Crystal record: In3B3N5As (P3m1)

This crystal was modelled from In3B3P5As (P3m1; itself made from BP by substitution) by replacing P by N.

PBE: plane-wave DFT (VASP), gave the structure
PET-OMAD-S: machine-learned potential, relaxed for itself

Computing times, on virtual CPUs of a shared server
Method | k-points | One run
PBE (VASP) | 9×9×2 | 2.7 min on 1 CPU
PET-OMAD-S | n/a | under 1 s on 1 CPU
One run is the wall time to compute the 12-atom cell from scratch, at fixed geometry with those k-points, plus any analysis of its bands, orbitals and charges, which differs between methods.

A machine-learned potential finds that this structure, once disturbed, distorts and gains at least 385 meV per atom.

data_In3B3N5As
_symmetry_space_group_name_H-M 'P3m1'
_symmetry_Int_Tables_number 156
_cell_length_a 3.24
_cell_length_b 3.24
_cell_length_c 16.291
_cell_angle_alpha 90
_cell_angle_beta 90
_cell_angle_gamma 120
loop_
_atom_site_label
_atom_site_fract_x
_atom_site_fract_y
_atom_site_fract_z
B1 0.3333 0.6667 0.0154
B2 0.6667 0.3333 0.5063
B3 0.3333 0.6667 0.3266
N1 0.6667 0.3333 0.2975
N2 0.3333 0.6667 0.1054
N3 0.6667 0.3333 0.5986
N4 0.6667 0.3333 0.9827
N5 0.3333 0.6667 0.7894
As1 0.3333 0.6667 0.4535
In1 0.6667 0.3333 0.1638
In2 0.6667 0.3333 0.8503
In3 0.3333 0.6667 0.6605

In has 4 N at 2.10 to 2.18 Å.

Method | Formation energy (eV/atom) | Volume per atom (Å³)
PBE | 0.293 | 12.34
PET-OMAD-S | 0.163 | 11.96

It has no band gap in PBE.

At 0 K, PET-OMAD-S finds it unstable, with imaginary vibration at the zone centre (down to 62i cm⁻¹). In PBE it is unstable against its elements.